Relaxed structures: Ni4MnCu3

In Ni4MnCu3, every Cu atom was replaced by Al, Fe, Ge or Ag. Each began in the structure of Ni4MnCu3, and the atoms and the lattice relaxed within its symmetry.

Ni4MnAl3 (Im-3m), spin-polarized, relaxed in PBE (Quantum ESPRESSO):
{"group": "Im-3m", "cell": {"a": 5.791}, "sites": [["Al", "6b", 0, 0, 0.5], ["Mn", "2a", 0, 0, 0], ["Ni", "8c", 0.25, 0.25, 0.25]]}

Ni4MnGe3 (I4/mmm), held on the lattice of Ni4MnCu3, spin-polarized, relaxed in PBE (Quantum ESPRESSO):
{"group": "I4/mmm", "cell": {"a": 5.118, "c": 7.013}, "sites": [["Ge", "2b", 0, 0, 0.5], ["Ge", "4c", 0, 0.5, 0], ["Mn", "2a", 0, 0, 0], ["Ni", "8f", 0.25, 0.25, 0.25]]}
